Relaxed structures: HfSnO4

In HfSnO4, a fraction x of the O atoms was replaced by S. Every composition used one cell of 12 atoms with 8 of these sites, and the atoms and the lattice relaxed.

HfSnSO3 (Cm), unstable to distortion according to a learned potential, relaxed in PBE (VASP):
{"group": "Cm", "cell": {"a": 8.008, "b": 6.791, "c": 6.56, "beta": 92.12}, "sites": [["Hf", "2a", 0.0014, 0, 0.6259], ["Hf", "2a", 0.0654, 0.5, 0.3789], ["O", "2a", 0.1812, 0, 0.8634], ["O", "2a", 0.3172, 0.5, 0.3843], ["O", "4b", 0.0005, 0.3137, 0.1288], ["O", "4b", 0.4986, 0.189, 0.6224], ["S", "2a", 0.2203, 0, 0.3749], ["S", "2a", 0.277, 0.5, 0.872], ["Sn", "2a", 0.4409, 0, 0.8741], ["Sn", "2a", 0.4984, 0.5, 0.1241]]}

Hf2Sn2S5O3 (Cm), relaxed in PBE (VASP):
{"group": "Cm", "cell": {"a": 7.814, "b": 8.496, "c": 7.175, "beta": 93.75}, "sites": [["Hf", "2a", 0.4242, 0, 0.6068], ["Hf", "2a", 0.4637, 0.5, 0.4023], ["O", "2a", 0.183, 0, 0.5705], ["O", "2a", 0.3089, 0.5, 0.1412], ["O", "2a", 0.344, 0.5, 0.6363], ["S", "2a", 0.1901, 0, 0.1349], ["S", "4b", 0.0206, 0.3028, 0.8576], ["S", "4b", 0.0337, 0.3023, 0.386], ["Sn", "2a", 0.0263, 0.5, 0.1202], ["Sn", "2a", 0.4512, 0.5, 0.9009]]}

HfSnS3O (Cm), relaxed in PBE (VASP):
{"group": "Cm", "cell": {"a": 8.299, "b": 8.541, "c": 7.322, "beta": 94.95}, "sites": [["Hf", "2a", 0.0693, 0, 0.3855], ["Hf", "2a", 0.4884, 0, 0.6198], ["O", "2a", 0.1774, 0.5, 0.8529], ["O", "2a", 0.3003, 0, 0.4341], ["S", "2a", 0.198, 0.5, 0.379], ["S", "2a", 0.3066, 0, 0.8727], ["S", "4b", 0.4939, 0.3043, 0.6234], ["S", "4b", 0.4983, 0.3067, 0.1272], ["Sn", "2a", 0.0433, 0.5, 0.0845], ["Sn", "2a", 0.4324, 0.5, 0.8703]]}

HfSnS4 (P-421m), unstable to distortion according to a learned potential, relaxed in PBE (VASP):
{"group": "P-42_1m", "cell": {"a": 6.046, "c": 7.703}, "sites": [["Hf", "2c", 0, 0.5, 0.6273], ["S", "4e", 0.1921, 0.6921, 0.8727], ["S", "4e", 0.1978, 0.6978, 0.3839], ["Sn", "2c", 0, 0.5, 0.1324]]}
